Crystal record: Ag2MgHfSe4 (P-3m1)

This crystal was built from Cu2ZnSiO4 (P-3m1; itself made from CuInO2 by substitution) by replacing Zn by Mg, then replacing Si by Hf, then replacing O by Se, then replacing Cu by Ag.

How was it computed?
Structure relaxed by PBEsol in the program VASP. Relaxed separately: the machine-learned potential PET-OMat-S.

Computing times, on virtual CPUs of a shared server
Method | k-points | One run
PBEsol (VASP) | 11×11×3 | 5.4 min on 1 CPU
PET-OMat-S | n/a | under 1 s on 1 CPU
One run is the wall time to compute the 8-atom cell from scratch, at fixed geometry with those k-points, plus any analysis of its bands, orbitals and charges, which differs between methods.

A machine-learned potential finds that this structure, once disturbed, distorts and gains at least 102 meV per atom. The density of states is a broadened average over interpolated bands, and can be 20% or more from the value at the Fermi level itself.

What does the calculation predict?
Formation energy (eV/atom): PBEsol gives −0.585, PET-OMat-S gives −0.635
Volume per atom (Å³): PBEsol gives 24.09, PET-OMat-S gives 25.43
Bulk modulus (GPa): PET-OMat-S gives 45
Density of states at E_F (states/eV per atom): PBEsol gives 0.45

It has no band gap in PBEsol, and the states at the Fermi level are mainly Se p and Hf d.

What is known of its stability?
At 0 K, PET-OMat-S finds a vibration that is very soft or unstable.

Where are the atoms?
data_Ag2MgHfSe4
_symmetry_space_group_name_H-M 'P-3m1'
_symmetry_Int_Tables_number 164
_cell_length_a 3.735
_cell_length_b 3.735
_cell_length_c 15.951
_cell_angle_alpha 90
_cell_angle_beta 90
_cell_angle_gamma 120
loop_
_atom_site_label
_atom_site_fract_x
_atom_site_fract_y
_atom_site_fract_z
Se1 0.3333 0.6667 0.0952
Se2 0.3333 0.6667 0.4015
Hf1 0 0 0.5
Ag1 0.3333 0.6667 0.2465
Mg1 0 0 0